Relaxed structures: NiTe2

The crystal structure of NiTe2 was changed from R-3m to octahedral (1T), C2/m or trigonal prismatic (2H). The composition was held, and the atoms and the lattice relaxed within each structure's symmetry.

NiTe2 (R-3m), unstable to distortion according to a learned potential, relaxed in r2SCAN+rVV10 (our DFT code):
{"group": "R-3m", "cell": {"a": 3.833, "c": 17.856}, "sites": [["Ni", "3a", 0, 0, 0], ["Te", "6c", 0, 0, 0.4061]]}

NiTe2 (R-3m), unstable to distortion according to a learned potential, relaxed in LDA (CP2K):
{"group": "R-3m", "cell": {"a": 3.804, "c": 17.576}, "sites": [["Ni", "3a", 0, 0, 0], ["Te", "6c", 0, 0, 0.4072]]}

NiTe2 (P-3m1), relaxed in r2SCAN+rVV10 (our DFT code):
{"group": "P-3m1", "cell": {"a": 3.849, "c": 5.279}, "sites": [["Ni", "1a", 0, 0, 0], ["Te", "2d", "1/3", "2/3", 0.2467]]}

NiTe2 (P-3m1), relaxed in rVV10 (our DFT code):
{"group": "P-3m1", "cell": {"a": 3.927, "c": 5.395}, "sites": [["Ni", "1a", 0, 0, 0], ["Te", "2d", "1/3", "2/3", 0.2464]]}

NiTe2 (P-3m1), relaxed in LDA (CP2K):
{"group": "P-3m1", "cell": {"a": 3.819, "c": 5.179}, "sites": [["Ni", "1a", 0, 0, 0], ["Te", "2d", "1/3", "2/3", 0.2515]]}

NiTe2 (Cmcm), relaxed in r2SCAN+rVV10 (our DFT code):
{"group": "Cmcm", "cell": {"a": 3.82, "b": 13.088, "c": 5.51}, "sites": [["Ni", "4c", 0, 0.1727, 0.75], ["Te", "4c", 0, 0.1981, 0.25], ["Te", "4c", 0, 0.4534, 0.25]]}

NiTe2 (Cmcm), relaxed in rVV10 (our DFT code):
{"group": "Cmcm", "cell": {"a": 3.899, "b": 13.352, "c": 5.637}, "sites": [["Ni", "4c", 0, 0.1729, 0.75], ["Te", "4c", 0, 0.1985, 0.25], ["Te", "4c", 0, 0.4525, 0.25]]}

NiTe2 (Cmcm), relaxed in LDA (CP2K):
{"group": "Cmcm", "cell": {"a": 3.796, "b": 12.93, "c": 5.452}, "sites": [["Ni", "4c", 0, 0.1733, 0.75], ["Te", "4c", 0, 0.1961, 0.25], ["Te", "4c", 0, 0.453, 0.25]]}

NiTe2 (P63/mmc), relaxed in r2SCAN+rVV10 (our DFT code):
{"group": "P6_3/mmc", "cell": {"a": 3.71, "c": 11.969}, "sites": [["Ni", "2c", "1/3", "2/3", 0.25], ["Te", "4f", "1/3", "2/3", 0.6291]]}

NiTe2 (P63/mmc), relaxed in rVV10 (our DFT code):
{"group": "P6_3/mmc", "cell": {"a": 3.775, "c": 12.096}, "sites": [["Ni", "2c", "1/3", "2/3", 0.25], ["Te", "4f", "1/3", "2/3", 0.6269]]}

NiTe2 (P63/mmc), relaxed in LDA (CP2K):
{"group": "P6_3/mmc", "cell": {"a": 3.645, "c": 11.785}, "sites": [["Ni", "2c", "1/3", "2/3", 0.25], ["Te", "4f", "1/3", "2/3", 0.6242]]}
